Relaxed structures: Sc4AlGaN6

Films of Sc4AlGaN6 with (010) faces were cut to different thicknesses. Each has the bulk's composition, and bare surfaces. Indices refer to the conventional cell of the ordered crystal (C2/m). The in-plane lattice was held at the bulk's, and all atoms relaxed.

Sc4AlGaN6 (C2/m), relaxed in r2SCAN:
{"group": "C2/m", "cell": {"a": 5.431, "b": 9.218, "c": 5.43, "beta": 110.62}, "sites": [["Al", "2b", 0, 0.5, 0], ["Ga", "2c", 0, 0, 0.5], ["N", "4i", 0.2397, 0.5, 0.7604], ["N", "8j", 0.247, 0.3418, 0.2478], ["Sc", "4g", 0, 0.1655, 0], ["Sc", "4h", 0, 0.334, 0.5]]}

The (010) surface of Sc4AlGaN6 (C2/m), 4.6 Å film, relaxed in r2SCAN:
12
Lattice="5.4299 -0.0043 0 -1.9088 5.0845 0 0 0 16.0518" pbc="T T F"
Sc 2.715 -0.002 6.58
N 0.864 1.246 6.624
Sc -0.954 2.542 6.58
N 2.657 3.834 6.624
Al 0 0 8.026
N 3.657 1.225 8.026
Ga 1.761 2.54 8.026
N -0.136 3.855 8.026
N 0.864 1.246 9.428
N 2.657 3.834 9.428
Sc 2.715 -0.002 9.472
Sc -0.954 2.542 9.472

The (010) surface of Sc4AlGaN6 (C2/m), 4.6 Å film, relaxed in PBEsol:
12
Lattice="5.4055 0 0 -1.8963 5.0634 0 0 0 16.0518" pbc="T T F"
Sc 2.703 0 6.584
N 0.86 1.241 6.619
Sc -0.948 2.532 6.584
N 2.649 3.822 6.619
Al 0 0 8.026
N 3.64 1.224 8.026
Ga 1.755 2.532 8.026
N -0.131 3.839 8.026
N 0.86 1.241 9.433
N 2.649 3.822 9.433
Sc 2.703 0 9.468
Sc -0.948 2.532 9.468

The (010) surface of Sc4AlGaN6 (C2/m), 4.6 Å film, relaxed in r2SCAN+D3(BJ):
12
Lattice="5.4073 -0.0021 0 -1.8988 5.0642 0 0 0 16.0518" pbc="T T F"
Sc 2.704 -0.001 6.577
N 0.861 1.242 6.62
Sc -0.949 2.532 6.577
N 2.648 3.82 6.62
Al 0 0 8.026
N 3.643 1.221 8.026
Ga 1.754 2.531 8.026
N -0.135 3.841 8.026
N 0.861 1.242 9.432
N 2.648 3.82 9.432
Sc 2.704 -0.001 9.475
Sc -0.949 2.532 9.475

The (010) surface of Sc4AlGaN6 (C2/m), 9.2 Å film, relaxed in r2SCAN:
24
Lattice="5.4299 -0.0043 0 -1.9088 5.0845 0 0 0 20.6375" pbc="T T F"
Sc 2.715 -0.002 6.611
N 0.865 1.248 6.629
Sc -0.954 2.542 6.606
N 2.656 3.832 6.629
Ga 1.761 2.54 7.828
Al 0 0 7.884
N 3.667 1.219 7.949
N -0.146 3.862 7.949
N 0.873 1.25 9.536
N 2.648 3.83 9.536
Sc 2.715 -0.002 9.626
Sc -0.954 2.542 9.606
Sc 0 0 11.032
Sc 1.761 2.54 11.012
N 3.602 1.288 11.101
N -0.081 3.792 11.101
N 0.809 1.319 12.688
N 2.712 3.761 12.688
Ga 2.715 -0.002 12.809
Al -0.954 2.542 12.753
Sc 0 0 14.031
N 3.611 1.29 14.008
Sc 1.761 2.54 14.027
N -0.09 3.79 14.008

The (010) surface of Sc4AlGaN6 (C2/m), 9.2 Å film, relaxed in PBEsol:
24
Lattice="5.4055 0 0 -1.8963 5.0634 0 0 0 20.6375" pbc="T T F"
Sc 2.703 0 6.629
N 0.861 1.242 6.638
Sc -0.948 2.532 6.623
N 2.649 3.821 6.638
Ga 1.755 2.532 7.846
Al 0 0 7.909
N 3.649 1.218 7.966
N -0.14 3.845 7.966
N 0.87 1.245 9.546
N 2.64 3.819 9.546
Sc 2.703 0 9.63
Sc -0.948 2.532 9.608
Sc 0 0 11.03
Sc 1.755 2.532 11.007
N 3.588 1.287 11.091
N -0.078 3.776 11.091
N 0.809 1.313 12.672
Al -0.948 2.532 12.728
N 2.701 3.75 12.672
Ga 2.703 0 12.791
Sc 0 0 14.014
N 3.597 1.29 14
Sc 1.755 2.532 14.009
N -0.087 3.774 14

The (010) surface of Sc4AlGaN6 (C2/m), 9.2 Å film, relaxed in r2SCAN+D3(BJ):
24
Lattice="5.4073 -0.0021 0 -1.8988 5.0642 0 0 0 20.6375" pbc="T T F"
Sc 2.704 -0.001 6.613
N 0.862 1.244 6.633
Sc -0.949 2.532 6.609
N 2.647 3.819 6.633
Ga 1.754 2.531 7.842
Al 0 0 7.895
N 3.651 1.216 7.957
N -0.143 3.846 7.957
N 0.87 1.246 9.534
N 2.638 3.816 9.534
Sc 2.704 -0.001 9.624
Sc -0.949 2.532 9.605
Sc 0 0 11.033
Sc 1.754 2.531 11.014
N 3.588 1.284 11.103
N -0.079 3.778 11.103
N 0.807 1.314 12.68
Al -0.949 2.532 12.743
N 2.702 3.748 12.68
Ga 2.704 -0.001 12.796
Sc 0 0 14.029
N 3.596 1.286 14.005
Sc 1.754 2.531 14.024
N -0.088 3.776 14.005

The (010) surface of Sc4AlGaN6 (C2/m), 13.8 Å film, relaxed in r2SCAN:
36
Lattice="5.4299 -0.0043 0 -1.9088 5.0845 0 0 0 25.2233" pbc="T T F"
Sc 2.715 -0.002 6.594
N 0.865 1.248 6.617
Sc -0.954 2.542 6.591
N 2.656 3.832 6.617
Ga 1.761 2.54 7.843
Al 0 0 7.894
N 3.665 1.221 7.95
N -0.144 3.86 7.95
N 0.874 1.25 9.502
N 2.648 3.831 9.502
Sc 2.715 -0.002 9.586
Sc -0.954 2.542 9.576
Sc 0 0 11.075
N 3.601 1.282 11.142
Sc 1.761 2.54 11.065
N -0.08 3.798 11.142
Ga 2.715 -0.002 12.612
N 0.801 1.329 12.612
Al -0.954 2.542 12.612
N 2.72 3.752 12.612
Sc 0 0 14.148
N 3.601 1.282 14.082
N -0.08 3.798 14.082
Sc 1.761 2.54 14.159
Sc 2.715 -0.002 15.638
Sc -0.954 2.542 15.647
N 0.874 1.25 15.721
N 2.648 3.831 15.721
Al 0 0 17.329
N 3.665 1.221 17.273
N -0.144 3.86 17.273
Ga 1.761 2.54 17.381
Sc 2.715 -0.002 18.63
N 0.865 1.248 18.606
Sc -0.954 2.542 18.632
N 2.656 3.832 18.606

The (010) surface of Sc4AlGaN6 (C2/m), 13.8 Å film, relaxed in PBEsol:
36
Lattice="5.4055 0 0 -1.8963 5.0634 0 0 0 25.2233" pbc="T T F"
Sc 2.703 0 6.621
N 0.861 1.242 6.636
Sc -0.948 2.532 6.619
N 2.648 3.821 6.636
Al 0 0 7.928
Ga 1.755 2.532 7.87
N 3.648 1.22 7.976
N -0.138 3.843 7.976
N 0.87 1.244 9.525
N 2.639 3.819 9.525
Sc 2.703 0 9.603
Sc -0.948 2.532 9.593
Sc 0 0 11.083
N 3.587 1.282 11.14
Sc 1.755 2.532 11.07
N -0.077 3.782 11.14
Ga 2.703 0 12.612
N 0.799 1.324 12.612
Al -0.948 2.532 12.612
N 2.71 3.74 12.612
Sc 0 0 14.141
N 3.587 1.282 14.083
N -0.077 3.782 14.083
Sc 1.755 2.532 14.153
Sc 2.703 0 15.62
Sc -0.948 2.532 15.631
N 0.87 1.244 15.698
N 2.639 3.819 15.698
N 3.648 1.22 17.248
N -0.138 3.843 17.248
Al 0 0 17.296
Ga 1.755 2.532 17.353
Sc 2.703 0 18.602
N 0.861 1.242 18.588
Sc -0.948 2.532 18.604
N 2.648 3.821 18.588

The (010) surface of Sc4AlGaN6 (C2/m), 13.8 Å film, relaxed in r2SCAN+D3(BJ):
36
Lattice="5.4073 -0.0021 0 -1.8988 5.0642 0 0 0 25.2233" pbc="T T F"
Sc 2.704 -0.001 6.604
N 0.862 1.243 6.628
Sc -0.949 2.532 6.601
N 2.646 3.819 6.628
Al 0 0 7.911
Ga 1.754 2.531 7.862
N 3.65 1.218 7.964
N -0.141 3.844 7.964
N 0.87 1.245 9.508
N 2.638 3.817 9.508
Sc 2.704 -0.001 9.593
Sc -0.949 2.532 9.584
Sc 0 0 11.08
N 3.587 1.279 11.147
Sc 1.754 2.531 11.07
N -0.078 3.783 11.147
Ga 2.704 -0.001 12.612
N 0.8 1.323 12.612
Al -0.949 2.532 12.612
N 2.709 3.74 12.612
Sc 0 0 14.143
N 3.587 1.279 14.076
N -0.078 3.783 14.076
Sc 1.754 2.531 14.154
Sc 2.704 -0.001 15.631
Sc -0.949 2.532 15.64
N 0.87 1.245 15.715
N 2.638 3.817 15.715
Al 0 0 17.313
N 3.65 1.218 17.259
N -0.141 3.844 17.259
Ga 1.754 2.531 17.361
Sc 2.704 -0.001 18.62
N 0.862 1.243 18.596
Sc -0.949 2.532 18.622
N 2.646 3.819 18.596
